Relaxed structures: AgCuNiSn

Films of AgCuNiSn were cut with (010) or (100) faces. Each has the bulk's composition, and bare surfaces. Indices refer to the conventional cell of the ordered crystal (Ama2). The in-plane lattice was held at the bulk's, and all atoms relaxed.

The (100) surface of AgCuNiSn (Ama2), 8.7 Å film, relaxed in r2SCAN:
16
Lattice="5.4412 -0.0305 0 -1.9258 5.0891 0 0 0 19.4897" pbc="T T F"
Sn 1.18 2.917 6.133
Ag 4.792 0.423 6.515
Cu 2.025 0.212 6.62
Ni 3.963 3.049 6.697
Cu 0.164 2.06 8.524
Ni 1.691 4.153 8.541
Sn 2.906 1.775 8.616
Ag -1.036 4.517 8.849
Ag 4.595 0.604 10.641
Ni 3.303 3.033 10.949
Sn 0.65 3.342 10.874
Cu 1.874 0.872 10.965
Ni 1.476 4.777 12.792
Cu -0.507 1.972 12.87
Ag -1.275 4.639 12.974
Sn 2.323 2.123 13.357

The (100) surface of AgCuNiSn (Ama2), 8.7 Å film, relaxed in PBEsol:
16
Lattice="5.4061 -0.0337 0 -1.9166 5.055 0 0 0 19.4897" pbc="T T F"
Sn 1.168 2.902 6.15
Ag 4.749 0.426 6.539
Cu 2.001 0.219 6.624
Ni 3.92 3.035 6.71
Cu 0.165 2.041 8.528
Sn 2.892 1.743 8.628
Ni 1.692 4.118 8.554
Ag -1.028 4.488 8.85
Ag 4.565 0.602 10.64
Ni 3.27 3.022 10.936
Sn 0.625 3.319 10.862
Cu 1.855 0.866 10.962
Ni 1.478 4.732 12.78
Cu -0.493 1.952 12.865
Ag -1.256 4.6 12.95
Sn 2.313 2.107 13.34
